Relaxed structures: Li3NbO4

In Li3NbO4, every Nb atom was replaced by V or Sb. Each began in the structure of Li3NbO4, and the atoms and the lattice relaxed within its symmetry.

Li3NbO4 (I4/mmm), relaxed in PBEsol (Quantum ESPRESSO):
{"group": "I4/mmm", "cell": {"a": 4.097, "c": 8.436}, "sites": [["Li", "2a", 0, 0, 0], ["Li", "4d", 0, 0.5, 0.25], ["Nb", "2b", 0, 0, 0.5], ["O", "4c", 0, 0.5, 0], ["O", "4e", 0, 0, 0.2734]]}

Li3NbO4 (I4/mmm), relaxed in vdW-DF2 (SIESTA):
{"group": "I4/mmm", "cell": {"a": 4.207, "c": 8.837}, "sites": [["Li", "2a", 0, 0, 0], ["Li", "4d", 0, 0.5, 0.25], ["Nb", "2b", 0, 0, 0.5], ["O", "4c", 0, 0.5, 0], ["O", "4e", 0, 0, 0.279]]}

Li3VO4 (I4/mmm), unstable to distortion according to a learned potential, relaxed in PBEsol (Quantum ESPRESSO):
{"group": "I4/mmm", "cell": {"a": 3.934, "c": 8.294}, "sites": [["Li", "2a", 0, 0, 0], ["Li", "4d", 0, 0.5, 0.25], ["O", "4c", 0, 0.5, 0], ["O", "4e", 0, 0, 0.2856], ["V", "2b", 0, 0, 0.5]]}

Li3VO4 (I4/mmm), unstable to distortion according to a learned potential, relaxed in r2SCAN (VASP):
{"group": "I4/mmm", "cell": {"a": 3.942, "c": 8.27}, "sites": [["Li", "2a", 0, 0, 0], ["Li", "4d", 0, 0.5, 0.25], ["O", "4c", 0, 0.5, 0], ["O", "4e", 0, 0, 0.2851], ["V", "2b", 0, 0, 0.5]]}

Li3VO4 (I4/mmm), unstable to distortion according to a learned potential, relaxed in HSE06 (VASP):
{"group": "I4/mmm", "cell": {"a": 3.926, "c": 8.391}, "sites": [["Li", "2a", 0, 0, 0], ["Li", "4d", 0, 0.5, 0.25], ["O", "4c", 0, 0.5, 0], ["O", "4e", 0, 0, 0.2909], ["V", "2b", 0, 0, 0.5]]}

Li3SbO4 (I4/mmm), relaxed in HSE06 (VASP):
{"group": "I4/mmm", "cell": {"a": 4.105, "c": 8.705}, "sites": [["Li", "2a", 0, 0, 0], ["Li", "4d", 0, 0.5, 0.25], ["O", "4c", 0, 0.5, 0], ["O", "4e", 0, 0, 0.2822], ["Sb", "2b", 0, 0, 0.5]]}

Li3SbO4 (I4/mmm), relaxed in vdW-DF2 (SIESTA):
{"group": "I4/mmm", "cell": {"a": 4.341, "c": 8.906}, "sites": [["Li", "2a", 0, 0, 0], ["Li", "4d", 0, 0.5, 0.25], ["O", "4c", 0, 0.5, 0], ["O", "4e", 0, 0, 0.2768], ["Sb", "2b", 0, 0, 0.5]]}

Li3VO4 (I4/mmm), held on the lattice of Li3NbO4, relaxed in PBEsol (Quantum ESPRESSO):
{"group": "I4/mmm", "cell": {"a": 4.097, "c": 8.437}, "sites": [["Li", "2a", 0, 0, 0], ["Li", "4d", 0, 0.5, 0.25], ["O", "4c", 0, 0.5, 0], ["O", "4e", 0, 0, 0.2904], ["V", "2b", 0, 0, 0.5]]}

Li3VO4 (I4/mmm), held on the lattice of Li3NbO4, relaxed in r2SCAN (VASP):
{"group": "I4/mmm", "cell": {"a": 4.106, "c": 8.419}, "sites": [["Li", "2a", 0, 0, 0], ["Li", "4d", 0, 0.5, 0.25], ["O", "4c", 0, 0.5, 0], ["O", "4e", 0, 0, 0.2898], ["V", "2b", 0, 0, 0.5]]}

Li3VO4 (I4/mmm), held on the lattice of Li3NbO4, relaxed in HSE06 (VASP):
{"group": "I4/mmm", "cell": {"a": 4.085, "c": 8.52}, "sites": [["Li", "2a", 0, 0, 0], ["Li", "4d", 0, 0.5, 0.25], ["O", "4c", 0, 0.5, 0], ["O", "4e", 0, 0, 0.2951], ["V", "2b", 0, 0, 0.5]]}
